Relaxed structures: NbW3S7Se

In NbW3S7Se, one S atom in 21 (site 6 of 7) was replaced by P, Br or Sb. All runs used one cell of 36 atoms, in which the atoms and the lattice relaxed.

NbW3S7Se (P3m1), relaxed in r2SCAN+D3(BJ) (VASP):
{"group": "P3m1", "cell": {"a": 3.224, "c": 24.715}, "sites": [["Nb", "1c", "2/3", "1/3", 0.1227], ["S", "1b", "1/3", "2/3", 0.0586], ["S", "1b", "1/3", "2/3", 0.1869], ["S", "1b", "1/3", "2/3", 0.5636], ["S", "1b", "1/3", "2/3", 0.6883], ["S", "1c", "2/3", "1/3", 0.4411], ["S", "1c", "2/3", "1/3", 0.812], ["S", "1c", "2/3", "1/3", 0.9367], ["Se", "1c", "2/3", "1/3", 0.3104], ["W", "1b", "1/3", "2/3", 0.3794], ["W", "1b", "1/3", "2/3", 0.8743], ["W", "1c", "2/3", "1/3", 0.6259]]}

NbW3S7Se (P3m1), relaxed in rev-vdW-DF2 (VASP):
{"group": "P3m1", "cell": {"a": 3.224, "c": 24.695}, "sites": [["Nb", "1b", "1/3", "2/3", 0.1227], ["S", "1b", "1/3", "2/3", 0.4417], ["S", "1b", "1/3", "2/3", 0.8115], ["S", "1b", "1/3", "2/3", 0.9376], ["S", "1c", "2/3", "1/3", 0.058], ["S", "1c", "2/3", "1/3", 0.1876], ["S", "1c", "2/3", "1/3", 0.5629], ["S", "1c", "2/3", "1/3", 0.689], ["Se", "1b", "1/3", "2/3", 0.3093], ["W", "1b", "1/3", "2/3", 0.6259], ["W", "1c", "2/3", "1/3", 0.3793], ["W", "1c", "2/3", "1/3", 0.8745]]}

P substituting for S (site 6 of 7) in NbW3S7Se (P3m1), 1 in 21, relaxed in r2SCAN+D3(BJ) (VASP):
{"group": "P31m", "cell": {"a": 5.598, "c": 24.564}, "sites": [["Nb", "1a", 0, 0, 0.1218], ["Nb", "2b", "1/3", "2/3", 0.1213], ["P", "1a", 0, 0, 0.9381], ["S", "1a", 0, 0, 0.4409], ["S", "1a", 0, 0, 0.8126], ["S", "2b", "1/3", "2/3", 0.4409], ["S", "2b", "1/3", "2/3", 0.8128], ["S", "2b", "1/3", "2/3", 0.9373], ["S", "3c", 0, 0.332, 0.0571], ["S", "3c", 0, 0.3333, 0.5642], ["S", "3c", 0, "1/3", 0.6894], ["S", "3c", 0, 0.3338, 0.1859], ["Se", "1a", 0, 0, 0.3097], ["Se", "2b", "1/3", "2/3", 0.3097], ["W", "1a", 0, 0, 0.6267], ["W", "2b", "1/3", "2/3", 0.6267], ["W", "3c", 0, 0.3323, 0.8754], ["W", "3c", 0, 0.3333, 0.379]]}

P substituting for S (site 6 of 7) in NbW3S7Se (P3m1), 1 in 21, relaxed in rev-vdW-DF2 (VASP):
{"group": "P31m", "cell": {"a": 5.597, "c": 24.554}, "sites": [["Nb", "1a", 0, 0, 0.1218], ["Nb", "2b", "1/3", "2/3", 0.1212], ["P", "1a", 0, 0, 0.9394], ["S", "1a", 0, 0, 0.4415], ["S", "1a", 0, 0, 0.8121], ["S", "2b", "1/3", "2/3", 0.4415], ["S", "2b", "1/3", "2/3", 0.8121], ["S", "2b", "1/3", "2/3", 0.9382], ["S", "3c", 0, 0.3317, 0.0564], ["S", "3c", 0, 0.3333, 0.6902], ["S", "3c", 0, "1/3", 0.5636], ["S", "3c", 0, 0.3339, 0.1865], ["Se", "1a", 0, 0, 0.3086], ["Se", "2b", "1/3", "2/3", 0.3086], ["W", "1a", 0, 0, 0.6268], ["W", "2b", "1/3", "2/3", 0.6268], ["W", "3c", 0, 0.3327, 0.8755], ["W", "3c", 0, 0.3333, 0.3788]]}

Br substituting for S (site 6 of 7) in NbW3S7Se (P3m1), 1 in 21, relaxed in r2SCAN+D3(BJ) (VASP):
{"group": "P31m", "cell": {"a": 5.592, "c": 24.634}, "sites": [["Br", "1a", 0, 0, 0.9473], ["Nb", "1a", 0, 0, 0.1219], ["Nb", "2b", "1/3", "2/3", 0.122], ["S", "1a", 0, 0, 0.4403], ["S", "1a", 0, 0, 0.8155], ["S", "2b", "1/3", "2/3", 0.4403], ["S", "2b", "1/3", "2/3", 0.8111], ["S", "2b", "1/3", "2/3", 0.938], ["S", "3c", 0, 0.3331, 0.6886], ["S", "3c", 0, 0.3331, 0.1861], ["S", "3c", 0, 0.3334, 0.5635], ["S", "3c", 0, 0.3342, 0.0574], ["Se", "1a", 0, 0, 0.3092], ["Se", "2b", "1/3", "2/3", 0.3092], ["W", "1a", 0, 0, 0.626], ["W", "2b", "1/3", "2/3", 0.6261], ["W", "3c", 0, 0.3333, 0.3783], ["W", "3c", 0, 0.3459, 0.8747]]}

Br substituting for S (site 6 of 7) in NbW3S7Se (P3m1), 1 in 21, relaxed in rev-vdW-DF2 (VASP):
{"group": "P31m", "cell": {"a": 5.588, "c": 24.622}, "sites": [["Br", "1a", 0, 0, 0.9484], ["Nb", "1a", 0, 0, 0.1219], ["Nb", "2b", "1/3", "2/3", 0.122], ["S", "1a", 0, 0, 0.4409], ["S", "1a", 0, 0, 0.8147], ["S", "2b", "1/3", "2/3", 0.4409], ["S", "2b", "1/3", "2/3", 0.8106], ["S", "2b", "1/3", "2/3", 0.9392], ["S", "3c", 0, 0.3331, 0.6893], ["S", "3c", 0, 0.3332, 0.1868], ["S", "3c", 0, 0.3334, 0.5627], ["S", "3c", 0, 0.3342, 0.0568], ["Se", "1a", 0, 0, 0.3081], ["Se", "2b", "1/3", "2/3", 0.3081], ["W", "1a", 0, 0, 0.626], ["W", "2b", "1/3", "2/3", 0.6261], ["W", "3c", 0, 0.3333, 0.3782], ["W", "3c", 0, 0.345, 0.875]]}

Sb substituting for S (site 6 of 7) in NbW3S7Se (P3m1), 1 in 21, relaxed in r2SCAN+D3(BJ) (VASP):
{"group": "P31m", "cell": {"a": 5.606, "c": 24.835}, "sites": [["Nb", "1a", 0, 0, 0.1256], ["Nb", "2b", "1/3", "2/3", 0.1249], ["S", "1a", 0, 0, 0.4413], ["S", "1a", 0, 0, 0.8108], ["S", "2b", "1/3", "2/3", 0.4413], ["S", "2b", "1/3", "2/3", 0.8072], ["S", "2b", "1/3", "2/3", 0.9313], ["S", "3c", 0, 0.3321, 0.0616], ["S", "3c", 0, 0.333, 0.6871], ["S", "3c", 0, 0.3334, 0.5633], ["S", "3c", 0, 0.3338, 0.189], ["Sb", "1a", 0, 0, 0.9505], ["Se", "1a", 0, 0, 0.3116], ["Se", "2b", "1/3", "2/3", 0.3116], ["W", "1a", 0, 0, 0.6252], ["W", "2b", "1/3", "2/3", 0.6252], ["W", "3c", 0, 0.3333, 0.3801], ["W", "3c", 0, 0.3395, 0.8695]]}

Sb substituting for S (site 6 of 7) in NbW3S7Se (P3m1), 1 in 21, relaxed in rev-vdW-DF2 (VASP):
{"group": "P31m", "cell": {"a": 5.6, "c": 24.838}, "sites": [["Nb", "1a", 0, 0, 0.1258], ["Nb", "2b", "1/3", "2/3", 0.1251], ["S", "1a", 0, 0, 0.4418], ["S", "1a", 0, 0, 0.8098], ["S", "2b", "1/3", "2/3", 0.4418], ["S", "2b", "1/3", "2/3", 0.8066], ["S", "2b", "1/3", "2/3", 0.9322], ["S", "3c", 0, 0.3323, 0.0611], ["S", "3c", 0, 0.333, 0.6876], ["S", "3c", 0, 0.3334, 0.5625], ["S", "3c", 0, 0.3339, 0.1898], ["Sb", "1a", 0, 0, 0.9529], ["Se", "1a", 0, 0, 0.3105], ["Se", "2b", "1/3", "2/3", 0.3104], ["W", "1a", 0, 0, 0.625], ["W", "2b", "1/3", "2/3", 0.6251], ["W", "3c", 0, 0.3333, 0.3799], ["W", "3c", 0, 0.3384, 0.8696]]}
